Crystal record: Hf2Ni8As3P (Amm2)

Hf2Ni8As3P was built from HfNi4As2 (P42/mnm) by replacing 25% of the As by P in an ordered pattern.

How was it computed?
We optimised the atoms and lattice with plane-wave r2SCAN in VASP, keeping the symmetry. For comparison we relaxed it with the machine-learned potential PET-OMat-S.

Computing times, on virtual CPUs of a shared Intel Xeon server
Method | k-points | One run
r2SCAN (VASP) | 5×5×9 | not given
r2SCAN (GPAW) | 5×5×9 | 9.2 min on 8 CPUs
revTPSS (VASP) | 5×5×9 | not given
PET-OMat-S | n/a | under 1 s on 1 CPU
One run is the wall time to compute the 14-atom cell from scratch, at fixed geometry with those k-points, plus any analysis of its bands, orbitals and charges, which differs between methods.

The properties listed below are for a state with no moment on Ni. The formation energy's elemental references include orthorhombic P. The density of states is a broadened average over interpolated bands, and can be 20% or more from the value at the Fermi level itself. The k-mesh alone can make changes of about 3% in the density of states, so its trend here is hardly resolved.

What does the calculation predict?
Method | Formation energy (eV/atom) | Volume per atom (Å³) | Bulk modulus (GPa) | Density of states within 0.4 eV of E_F (states/eV per atom)
r2SCAN | −0.593 | 12.74 | n/a | 0.67
PET-OMat-S | −0.561 | 13.00 | 177 | n/a

It has no band gap in r2SCAN, and the states at the Fermi level are mainly Ni d.

What is known of its stability?
At 0 K, PET-OMat-S finds no imaginary vibration in a supercell of 28 atoms.

Where are the atoms?
The crystal is orthorhombic (Amm2). Its primitive cell in fractional coordinates:
a, b, c = 6.977, 6.977, 3.664 Å; α, β, γ = 90°, 90°, 90.08°
Ni 0.1548 0.5898 0.5
Ni 0.8291 0.4245 0.5
Ni 0.344 0.0868 0
Ni 0.6593 0.903 0
Ni 0.5898 0.1548 0.5
Ni 0.4245 0.8291 0.5
Ni 0.0868 0.344 0
Ni 0.903 0.6593 0
P 0.7219 0.7219 0.5
As 0.2834 0.2834 0.5
As 0.7839 0.2158 0
As 0.2158 0.7839 0
Hf 0.5081 0.5081 0
Hf 0.9954 0.9954 0.5